Relaxed structures: Pd2AuInSn

In Pd2AuInSn, every In atom was replaced by Ga, Ag or Sb. Each began in the structure of Pd2AuInSn, and the atoms and the lattice relaxed within its symmetry.

Pd2AuInSn (P3m1), relaxed in optB88-vdW (VASP):
{"group": "P3m1", "cell": {"a": 4.499, "c": 5.695}, "sites": [["Au", "1c", "2/3", "1/3", 0.0228], ["In", "1a", 0, 0, 0.2601], ["Pd", "1a", 0, 0, 0.77], ["Pd", "1c", "2/3", "1/3", 0.5091], ["Sn", "1b", "1/3", "2/3", 0.688]]}

Pd2AuInSn (P3m1), relaxed in r2SCAN-L (VASP):
{"group": "P3m1", "cell": {"a": 4.493, "c": 5.678}, "sites": [["Au", "1c", "2/3", "1/3", 0.0221], ["In", "1a", 0, 0, 0.2605], ["Pd", "1a", 0, 0, 0.7693], ["Pd", "1c", "2/3", "1/3", 0.5094], ["Sn", "1b", "1/3", "2/3", 0.6888]]}

Pd2AuGaSn (P3m1), unstable to distortion according to a learned potential, relaxed in PBEsol (our DFT code):
{"group": "P3m1", "cell": {"a": 4.395, "c": 5.396}, "sites": [["Au", "1c", "2/3", "1/3", 0.025], ["Ga", "1a", 0, 0, 0.2595], ["Pd", "1a", 0, 0, 0.7787], ["Pd", "1c", "2/3", "1/3", 0.5098], ["Sn", "1b", "1/3", "2/3", 0.677]]}

Pd2AuGaSn (P3m1), unstable to distortion according to a learned potential, relaxed in optB88-vdW (VASP):
{"group": "P3m1", "cell": {"a": 4.458, "c": 5.536}, "sites": [["Au", "1c", "2/3", "1/3", 0.0309], ["Ga", "1a", 0, 0, 0.254], ["Pd", "1a", 0, 0, 0.7817], ["Pd", "1c", "2/3", "1/3", 0.5128], ["Sn", "1b", "1/3", "2/3", 0.6705]]}

Pd2AuGaSn (P3m1), unstable to distortion according to a learned potential, relaxed in r2SCAN-L (VASP):
{"group": "P3m1", "cell": {"a": 4.443, "c": 5.516}, "sites": [["Au", "1c", "2/3", "1/3", 0.0295], ["Ga", "1a", 0, 0, 0.2574], ["Pd", "1a", 0, 0, 0.7826], ["Pd", "1c", "2/3", "1/3", 0.5115], ["Sn", "1b", "1/3", "2/3", 0.669]]}

Pd2AuAgSn (P3m1), relaxed in PBEsol (our DFT code):
{"group": "P3m1", "cell": {"a": 4.403, "c": 5.48}, "sites": [["Ag", "1a", 0, 0, 0.2802], ["Au", "1c", "2/3", "1/3", 0.0203], ["Pd", "1a", 0, 0, 0.7877], ["Pd", "1c", "2/3", "1/3", 0.5113], ["Sn", "1b", "1/3", "2/3", 0.6504]]}

Pd2AuAgSn (P3m1), relaxed in optB88-vdW (VASP):
{"group": "P3m1", "cell": {"a": 4.472, "c": 5.599}, "sites": [["Ag", "1a", 0, 0, 0.2793], ["Au", "1c", "2/3", "1/3", 0.0222], ["Pd", "1a", 0, 0, 0.788], ["Pd", "1c", "2/3", "1/3", 0.5109], ["Sn", "1b", "1/3", "2/3", 0.6495]]}

Pd2AuAgSn (P3m1), relaxed in r2SCAN-L (VASP):
{"group": "P3m1", "cell": {"a": 4.471, "c": 5.604}, "sites": [["Ag", "1a", 0, 0, 0.2792], ["Au", "1c", "2/3", "1/3", 0.023], ["Pd", "1a", 0, 0, 0.7865], ["Pd", "1c", "2/3", "1/3", 0.5128], ["Sn", "1b", "1/3", "2/3", 0.6486]]}

Pd2AuSbSn (P3m1), relaxed in optB88-vdW (VASP):
{"group": "P3m1", "cell": {"a": 4.529, "c": 5.758}, "sites": [["Au", "1c", "2/3", "1/3", 0.0135], ["Pd", "1a", 0, 0, 0.7846], ["Pd", "1c", "2/3", "1/3", 0.501], ["Sb", "1a", 0, 0, 0.2665], ["Sn", "1b", "1/3", "2/3", 0.6844]]}

Pd2AuSbSn (P3m1), relaxed in r2SCAN-L (VASP):
{"group": "P3m1", "cell": {"a": 4.524, "c": 5.726}, "sites": [["Au", "1c", "2/3", "1/3", 0.0123], ["Pd", "1a", 0, 0, 0.7827], ["Pd", "1c", "2/3", "1/3", 0.5011], ["Sb", "1a", 0, 0, 0.2679], ["Sn", "1b", "1/3", "2/3", 0.6859]]}

Pd2AuAgSn (P3m1), held on the lattice of Pd2AuInSn, relaxed in r2SCAN (our DFT code):
{"group": "P3m1", "cell": {"a": 4.458, "c": 5.618}, "sites": [["Ag", "1a", 0, 0, 0.2787], ["Au", "1c", "2/3", "1/3", 0.0227], ["Pd", "1a", 0, 0, 0.786], ["Pd", "1c", "2/3", "1/3", 0.5129], ["Sn", "1b", "1/3", "2/3", 0.6497]]}

Pd2AuAgSn (P3m1), held on the lattice of Pd2AuInSn, relaxed in PBEsol (our DFT code):
{"group": "P3m1", "cell": {"a": 4.438, "c": 5.554}, "sites": [["Ag", "1a", 0, 0, 0.2796], ["Au", "1c", "2/3", "1/3", 0.0208], ["Pd", "1a", 0, 0, 0.7866], ["Pd", "1c", "2/3", "1/3", 0.5123], ["Sn", "1b", "1/3", "2/3", 0.6507]]}

Pd2AuAgSn (P3m1), held on the lattice of Pd2AuInSn, relaxed in optB88-vdW (VASP):
{"group": "P3m1", "cell": {"a": 4.499, "c": 5.696}, "sites": [["Ag", "1a", 0, 0, 0.2785], ["Au", "1c", "2/3", "1/3", 0.0232], ["Pd", "1a", 0, 0, 0.7872], ["Pd", "1c", "2/3", "1/3", 0.5113], ["Sn", "1b", "1/3", "2/3", 0.6498]]}

Pd2AuAgSn (P3m1), held on the lattice of Pd2AuInSn, relaxed in r2SCAN-L (VASP):
{"group": "P3m1", "cell": {"a": 4.493, "c": 5.678}, "sites": [["Ag", "1a", 0, 0, 0.2787], ["Au", "1c", "2/3", "1/3", 0.0241], ["Pd", "1a", 0, 0, 0.7857], ["Pd", "1c", "2/3", "1/3", 0.5136], ["Sn", "1b", "1/3", "2/3", 0.6479]]}
